Relaxed structures: Sc2RuNi

In Sc2RuNi, every Ni atom was replaced by Cu, Pd or Pt. Each began in the structure of Sc2RuNi, and the atoms and the lattice relaxed within its symmetry.

Sc2RuNi (Fm-3m), relaxed in PBEsol (Quantum ESPRESSO):
{"group": "Fm-3m", "cell": {"a": 6.282}, "sites": [["Ni", "4a", 0, 0, 0], ["Ru", "4b", 0, 0, 0.5], ["Sc", "8c", 0.25, 0.25, 0.25]]}

Sc2RuCu (Fm-3m), relaxed in r2SCAN (VASP):
{"group": "Fm-3m", "cell": {"a": 6.431}, "sites": [["Cu", "4a", 0, 0, 0], ["Ru", "4b", 0, 0, 0.5], ["Sc", "8c", 0.25, 0.25, 0.25]]}

Sc2RuCu (Fm-3m), relaxed in PBEsol (Quantum ESPRESSO):
{"group": "Fm-3m", "cell": {"a": 6.362}, "sites": [["Cu", "4a", 0, 0, 0], ["Ru", "4b", 0, 0, 0.5], ["Sc", "8c", 0.25, 0.25, 0.25]]}

Sc2RuPd (Fm-3m), relaxed in r2SCAN (VASP):
{"group": "Fm-3m", "cell": {"a": 6.477}, "sites": [["Pd", "4a", 0, 0, 0], ["Ru", "4b", 0, 0, 0.5], ["Sc", "8c", 0.25, 0.25, 0.25]]}

Sc2RuPd (Fm-3m), relaxed in PBEsol (Quantum ESPRESSO):
{"group": "Fm-3m", "cell": {"a": 6.409}, "sites": [["Pd", "4a", 0, 0, 0], ["Ru", "4b", 0, 0, 0.5], ["Sc", "8c", 0.25, 0.25, 0.25]]}

Sc2RuPt (Fm-3m), relaxed in r2SCAN (VASP):
{"group": "Fm-3m", "cell": {"a": 6.464}, "sites": [["Pt", "4a", 0, 0, 0], ["Ru", "4b", 0, 0, 0.5], ["Sc", "8c", 0.25, 0.25, 0.25]]}

Sc2RuPt (Fm-3m), relaxed in PBEsol (Quantum ESPRESSO):
{"group": "Fm-3m", "cell": {"a": 6.398}, "sites": [["Pt", "4a", 0, 0, 0], ["Ru", "4b", 0, 0, 0.5], ["Sc", "8c", 0.25, 0.25, 0.25]]}

Sc2RuPd (Fm-3m), held on the lattice of Sc2RuNi, relaxed in r2SCAN (VASP):
{"group": "Fm-3m", "cell": {"a": 6.349}, "sites": [["Pd", "4a", 0, 0, 0], ["Ru", "4b", 0, 0, 0.5], ["Sc", "8c", 0.25, 0.25, 0.25]]}

Sc2RuPd (Fm-3m), held on the lattice of Sc2RuNi, relaxed in PBEsol (Quantum ESPRESSO):
{"group": "Fm-3m", "cell": {"a": 6.282}, "sites": [["Pd", "4a", 0, 0, 0], ["Ru", "4b", 0, 0, 0.5], ["Sc", "8c", 0.25, 0.25, 0.25]]}
